Relaxed structures: Ta2Nb2CN3

Hydrostatic pressure was applied to Ta2Nb2CN3. The atoms and the lattice relaxed at each pressure.

Ta2Nb2CN3 (I4/mmm), at 2.5 GPa, relaxed in r2SCAN (VASP):
{"group": "I4/mmm", "cell": {"a": 4.411, "c": 8.846}, "sites": [["C", "2a", 0, 0, 0], ["N", "2b", 0, 0, 0.5], ["N", "4d", 0, 0.5, 0.25], ["Nb", "4e", 0, 0, 0.2436], ["Ta", "4c", 0, 0.5, 0]]}

Ta2Nb2CN3 (I4/mmm), at 2.5 GPa, relaxed in PBEsol (VASP):
{"group": "I4/mmm", "cell": {"a": 4.382, "c": 8.785}, "sites": [["C", "2a", 0, 0, 0], ["N", "2b", 0, 0, 0.5], ["N", "4d", 0, 0.5, 0.25], ["Nb", "4e", 0, 0, 0.2454], ["Ta", "4c", 0, 0.5, 0]]}

Ta2Nb2CN3 (I4/mmm), at 5 GPa, relaxed in r2SCAN (VASP):
{"group": "I4/mmm", "cell": {"a": 4.4, "c": 8.823}, "sites": [["C", "2a", 0, 0, 0], ["N", "2b", 0, 0, 0.5], ["N", "4d", 0, 0.5, 0.25], ["Nb", "4e", 0, 0, 0.2438], ["Ta", "4c", 0, 0.5, 0]]}

Ta2Nb2CN3 (I4/mmm), at 5 GPa, relaxed in PBEsol (VASP):
{"group": "I4/mmm", "cell": {"a": 4.372, "c": 8.764}, "sites": [["C", "2a", 0, 0, 0], ["N", "2b", 0, 0, 0.5], ["N", "4d", 0, 0.5, 0.25], ["Nb", "4e", 0, 0, 0.2456], ["Ta", "4c", 0, 0.5, 0]]}

Ta2Nb2CN3 (I4/mmm), at 7.5 GPa, relaxed in r2SCAN (VASP):
{"group": "I4/mmm", "cell": {"a": 4.39, "c": 8.802}, "sites": [["C", "2a", 0, 0, 0], ["N", "2b", 0, 0, 0.5], ["N", "4d", 0, 0.5, 0.25], ["Nb", "4e", 0, 0, 0.2441], ["Ta", "4c", 0, 0.5, 0]]}

Ta2Nb2CN3 (I4/mmm), at 7.5 GPa, relaxed in PBEsol (VASP):
{"group": "I4/mmm", "cell": {"a": 4.363, "c": 8.744}, "sites": [["C", "2a", 0, 0, 0], ["N", "2b", 0, 0, 0.5], ["N", "4d", 0, 0.5, 0.25], ["Nb", "4e", 0, 0, 0.2457], ["Ta", "4c", 0, 0.5, 0]]}

Ta2Nb2CN3 (I4/mmm), at 10 GPa, relaxed in r2SCAN (VASP):
{"group": "I4/mmm", "cell": {"a": 4.38, "c": 8.782}, "sites": [["C", "2a", 0, 0, 0], ["N", "2b", 0, 0, 0.5], ["N", "4d", 0, 0.5, 0.25], ["Nb", "4e", 0, 0, 0.2443], ["Ta", "4c", 0, 0.5, 0]]}

Ta2Nb2CN3 (I4/mmm), at 10 GPa, relaxed in PBEsol (VASP):
{"group": "I4/mmm", "cell": {"a": 4.353, "c": 8.724}, "sites": [["C", "2a", 0, 0, 0], ["N", "2b", 0, 0, 0.5], ["N", "4d", 0, 0.5, 0.25], ["Nb", "4e", 0, 0, 0.2459], ["Ta", "4c", 0, 0.5, 0]]}
